LaNi3B2 (P6/mmm)

This crystal was derived from LaRh3B2 (P6/mmm) by replacing Rh by Ni.

VASP relaxed the cell in r2SCAN, with PBE PAW potentials (B, Ni, La), a 520 eV cutoff, Gaussian smearing of 0.1 eV. A copy was also relaxed with PBEsol (VASP) and the machine-learned potential MACE-MPA-0.

Computing times, on virtual CPUs of a shared Intel Xeon server
Method | k-points | One run
r2SCAN (VASP) | 7×7×11 | not given
PBEsol (VASP) | 7×7×11 | not given
MS2 (GPAW) | 7×7×11 | 7 min on 2 CPUs
MACE-MPA-0 | n/a | under 1 s on 1 CPU
One run is the wall time to compute the 6-atom cell from scratch, at fixed geometry with those k-points, plus any analysis of its bands, orbitals and charges, which differs between methods.

A machine-learned potential finds that this structure, once disturbed, distorts and gains at least 9 meV per atom. The properties listed below are for a state with no moment on Ni. The density of states is a broadened average over interpolated bands, and can be 20% or more from the value at the Fermi level itself.

{"space_group": "P6/mmm (No. 191)", "abc_angstrom": [5.162, 5.162, 3.049], "angles": [90, 90, 120], "sites": [["B", "2c", 0.3333, 0.6667, 0], ["Ni", "3g", 0, 0.5, 0.5], ["La", "1a", 0, 0, 0]]}

Formation energy (eV/atom): r2SCAN gives −0.322, PBEsol gives −0.367, MACE-MPA-0 gives −0.367
Volume per atom (Å³): r2SCAN gives 11.73, PBEsol gives 11.49, MACE-MPA-0 gives 12.04
Bulk modulus (GPa): MACE-MPA-0 gives 179
Density of states at E_F (states/eV per atom): r2SCAN gives 0.69, PBEsol gives 0.72
Highest phonon at Γ (cm⁻¹): PBEsol gives 523, MACE-MPA-0 gives 494

It has no band gap in r2SCAN, and the states at the Fermi level are mainly Ni d.

At 0 K, PBEsol finds no imaginary vibration at the zone centre.